Crystal record: SbTe5 (P2/m)

The starting structure is a calculated one from the Alexandria database (agm005546768).

r2SCAN: meta-GGA DFT (our DFT code), gave the structure
HSE06: hybrid DFT (our DFT code), relaxed for itself
PBEsol: plane-wave DFT (our DFT code), relaxed for itself
PET-OMAD-S: machine-learned potential, relaxed for itself

Computing times, on virtual CPUs of a shared AMD EPYC server
Method | k-points | One run
r2SCAN (our DFT code) | 7×10×5 | 1.8 min on 1 CPU
r2SCAN (VASP) | 7×10×5 | not given
PBEsol (our DFT code) | 7×10×5 | 52 s on 1 CPU
revTPSS (VASP) | 7×10×5 | not given
OFR2 (VASP) | 7×10×5 | not given
HSE06 (our DFT code) | 6×8×4 | 54 s on 6 CPUs
HSEsol (our DFT code) | 6×8×4 | 51 s on 6 CPUs
PET-OMAD-S | n/a | under 1 s on 1 CPU
One run is the wall time to compute the 6-atom cell from scratch, at fixed geometry with those k-points, plus any analysis of its bands, orbitals and charges, which differs between methods.

HSE06 tends to make a metal's bands too wide and its moments too large, so a GGA is often nearer to measurement. The density of states is a broadened average over interpolated bands, and can be 20% or more from the value at the Fermi level itself. A review of the runs doubts the density of states from HSE06 (our DFT code) and HSEsol (our DFT code), as the k-mesh, or the interpolation on it, may be too coarse.

data_SbTe5
_symmetry_space_group_name_H-M 'P2/m'
_symmetry_Int_Tables_number 10
_cell_length_a 5.846
_cell_length_b 4.279
_cell_length_c 8.038
_cell_angle_alpha 90
_cell_angle_beta 94.54
_cell_angle_gamma 90
loop_
_atom_site_label
_atom_site_fract_x
_atom_site_fract_y
_atom_site_fract_z
Sb1 0 0 0
Te1 0 0.5 0.5
Te2 0.2838 0 0.342
Te3 0.6698 0.5 0.1345

Property | Method and value
Formation energy (eV/atom) | r2SCAN gives 0.011, HSE06 gives 0.034, PBEsol gives −0.016, PET-OMAD-S gives −0.041
Volume per atom (Å³) | r2SCAN gives 33.41, HSE06 gives 32.62, PBEsol gives 31.27, PET-OMAD-S gives 31.24
Bulk modulus (GPa) | PET-OMAD-S gives 43
Density of states at E_F (states/eV per atom) | r2SCAN gives 0.43, HSE06 gives 0.37, PBEsol gives 0.49
Shear modulus (GPa) | PET-OMAD-S gives 10
Debye temperature from elasticity (K) | PET-OMAD-S gives 132

It has no band gap in r2SCAN, and the states at the Fermi level are mainly Te p. It has none in HSE06 or HSEsol either.

At 0 K, r2SCAN finds it unstable, with imaginary vibration at the zone centre (down to 40i cm⁻¹), though local-orbital LDA in the program CP2K finds no imaginary vibration at the zone centre.